Relaxed structures: CrTi3C2N2

One point defect at a time was put into CrTi3C2N2: C vacancy (next to 1 Cr and 5 Ti); N vacancy (next to 4 Cr and 2 Ti); Cr vacancy. The perfect cell has 32 atoms. Its lattice was held, and the atoms relaxed.

CrTi3C2N2 (P4mm), spin-polarized, relaxed in r2SCAN:
{"group": "P4mm", "cell": {"a": 3.011, "c": 8.504}, "sites": [["C", "1a", 0, 0, 0.4968], ["C", "1b", 0.5, 0.5, 0.7549], ["Cr", "1b", 0.5, 0.5, 0.9964], ["N", "1a", 0, 0, 0.0029], ["N", "1b", 0.5, 0.5, 0.2453], ["Ti", "1a", 0, 0, 0.2479], ["Ti", "1a", 0, 0, 0.7545], ["Ti", "1b", 0.5, 0.5, 0.5012]]}

CrTi3C2N2 (P4mm), spin-polarized, relaxed in r2SCAN+rVV10:
{"group": "P4mm", "cell": {"a": 3.006, "c": 8.489}, "sites": [["C", "1a", 0, 0, 0.755], ["C", "1b", 0.5, 0.5, 0.4969], ["Cr", "1a", 0, 0, 0.9966], ["N", "1a", 0, 0, 0.2453], ["N", "1b", 0.5, 0.5, 0.0029], ["Ti", "1a", 0, 0, 0.5011], ["Ti", "1b", 0.5, 0.5, 0.2477], ["Ti", "1b", 0.5, 0.5, 0.7546]]}

A neutral C vacancy (next to 1 Cr and 5 Ti) in CrTi3C2N2 (P4mm), 32-atom cell, spin-polarized, relaxed in r2SCAN:
{"group": "I4mm", "cell": {"a": 6.022, "c": 17.008}, "sites": [["C", "2a", 0, 0, 0.1217], ["C", "4b", 0, 0.5, 0.1231], ["C", "8c", 0.2483, 0.2483, 0.751], ["Cr", "2a", 0, 0, 0.4968], ["Cr", "2a", 0, 0, 0.9979], ["Cr", "4b", 0, 0.5, 0.0031], ["N", "2a", 0, 0, 0.3767], ["N", "2a", 0, 0, 0.8765], ["N", "4b", 0, 0.5, 0.3781], ["N", "8c", 0.2482, 0.2482, 0.4998], ["Ti", "2a", 0, 0, 0.2513], ["Ti", "2a", 0, 0, 0.7572], ["Ti", "4b", 0, 0.5, 0.2475], ["Ti", "8c", 0.2426, 0.2426, 0.1224], ["Ti", "8c", 0.2479, 0.2479, 0.376]]}

A neutral C vacancy (next to 1 Cr and 5 Ti) in CrTi3C2N2 (P4mm), 32-atom cell, spin-polarized, relaxed in PBEsol:
{"group": "I4mm", "cell": {"a": 5.973, "c": 16.795}, "sites": [["C", "2a", 0, 0, 0.1216], ["C", "4b", 0, 0.5, 0.1227], ["C", "8c", 0.248, 0.248, 0.7507], ["Cr", "2a", 0, 0, 0.4934], ["Cr", "2a", 0, 0, 0.9978], ["Cr", "4b", 0, 0.5, 0.0045], ["N", "2a", 0, 0, 0.3759], ["N", "2a", 0, 0, 0.8771], ["N", "4b", 0, 0.5, 0.3786], ["N", "8c", 0.2465, 0.2465, 0.5002], ["Ti", "2a", 0, 0, 0.2511], ["Ti", "2a", 0, 0, 0.7575], ["Ti", "4b", 0, 0.5, 0.2473], ["Ti", "8c", 0.2426, 0.2426, 0.1211], ["Ti", "8c", 0.2488, 0.2488, 0.3774]]}

A neutral N vacancy (next to 4 Cr and 2 Ti) in CrTi3C2N2 (P4mm), 32-atom cell, spin-polarized, relaxed in r2SCAN:
{"group": "I4mm", "cell": {"a": 6.022, "c": 17.008}, "sites": [["C", "2a", 0, 0, 0.0024], ["C", "2a", 0, 0, 0.5006], ["C", "4b", 0, 0.5, 0.0021], ["C", "8c", 0.2492, 0.2492, 0.3721], ["Cr", "8c", 0.2471, 0.2471, 0.751], ["N", "2a", 0, 0, 0.7485], ["N", "4b", 0, 0.5, 0.2482], ["N", "8c", 0.2488, 0.2488, 0.1277], ["Ti", "2a", 0, 0, 0.1232], ["Ti", "2a", 0, 0, 0.3774], ["Ti", "2a", 0, 0, 0.6266], ["Ti", "2a", 0, 0, 0.8734], ["Ti", "4b", 0, 0.5, 0.1271], ["Ti", "4b", 0, 0.5, 0.3713], ["Ti", "8c", 0.25, 0.25, 0.4997]]}

A neutral N vacancy (next to 4 Cr and 2 Ti) in CrTi3C2N2 (P4mm), 32-atom cell, spin-polarized, relaxed in PBEsol:
{"group": "I4mm", "cell": {"a": 5.973, "c": 16.795}, "sites": [["C", "2a", 0, 0, 0.0028], ["C", "2a", 0, 0, 0.4998], ["C", "4b", 0, 0.5, 0.0017], ["C", "8c", 0.2493, 0.2493, 0.3711], ["Cr", "8c", 0.2441, 0.2441, 0.7516], ["N", "2a", 0, 0, 0.7493], ["N", "4b", 0, 0.5, 0.2488], ["N", "8c", 0.2489, 0.2489, 0.1282], ["Ti", "2a", 0, 0, 0.1249], ["Ti", "2a", 0, 0, 0.3752], ["Ti", "2a", 0, 0, 0.6266], ["Ti", "2a", 0, 0, 0.8731], ["Ti", "4b", 0, 0.5, 0.1277], ["Ti", "4b", 0, 0.5, 0.3708], ["Ti", "8c", 0.25, 0.25, 0.4996]]}

A neutral Cr vacancy in CrTi3C2N2 (P4mm), 32-atom cell, spin-polarized, relaxed in r2SCAN:
{"group": "I4mm", "cell": {"a": 6.022, "c": 17.008}, "sites": [["C", "2a", 0, 0, 0.1224], ["C", "2a", 0, 0, 0.6269], ["C", "4b", 0, 0.5, 0.1215], ["C", "8c", 0.2498, 0.2498, 0.252], ["Cr", "2a", 0, 0, 0.0008], ["Cr", "4b", 0, 0.5, 0.0007], ["N", "2a", 0, 0, 0.374], ["N", "2a", 0, 0, 0.8779], ["N", "4b", 0, 0.5, 0.3786], ["N", "8c", 0.2381, 0.2381, 0.9981], ["Ti", "2a", 0, 0, 0.247], ["Ti", "2a", 0, 0, 0.7509], ["Ti", "4b", 0, 0.5, 0.249], ["Ti", "8c", 0.2458, 0.2458, 0.381], ["Ti", "8c", 0.2466, 0.2466, 0.6184]]}

A neutral Cr vacancy in CrTi3C2N2 (P4mm), 32-atom cell, spin-polarized, relaxed in PBEsol:
{"group": "I4mm", "cell": {"a": 5.973, "c": 16.795}, "sites": [["C", "2a", 0, 0, 0.1211], ["C", "2a", 0, 0, 0.625], ["C", "4b", 0, 0.5, 0.1208], ["C", "8c", 0.2497, 0.2497, 0.2516], ["Cr", "2a", 0, 0, 0.0032], ["Cr", "4b", 0, 0.5, 0.0015], ["N", "2a", 0, 0, 0.375], ["N", "2a", 0, 0, 0.8779], ["N", "4b", 0, 0.5, 0.3783], ["N", "8c", 0.2365, 0.2365, 0.9988], ["Ti", "2a", 0, 0, 0.2471], ["Ti", "2a", 0, 0, 0.7517], ["Ti", "4b", 0, 0.5, 0.2489], ["Ti", "8c", 0.246, 0.246, 0.38], ["Ti", "8c", 0.2464, 0.2464, 0.619]]}

A neutral Cr vacancy in CrTi3C2N2 (P4mm), 32-atom cell, spin-polarized, relaxed in r2SCAN+rVV10:
{"group": "I4mm", "cell": {"a": 6.011, "c": 16.978}, "sites": [["C", "2a", 0, 0, 0.1224], ["C", "2a", 0, 0, 0.6267], ["C", "4b", 0, 0.5, 0.1215], ["C", "8c", 0.2498, 0.2498, 0.252], ["Cr", "2a", 0, 0, 0.0008], ["Cr", "4b", 0, 0.5, 0.0007], ["N", "2a", 0, 0, 0.3741], ["N", "2a", 0, 0, 0.8779], ["N", "4b", 0, 0.5, 0.3785], ["N", "8c", 0.2383, 0.2383, 0.9981], ["Ti", "2a", 0, 0, 0.247], ["Ti", "2a", 0, 0, 0.7509], ["Ti", "4b", 0, 0.5, 0.249], ["Ti", "8c", 0.2458, 0.2458, 0.381], ["Ti", "8c", 0.2466, 0.2466, 0.6184]]}
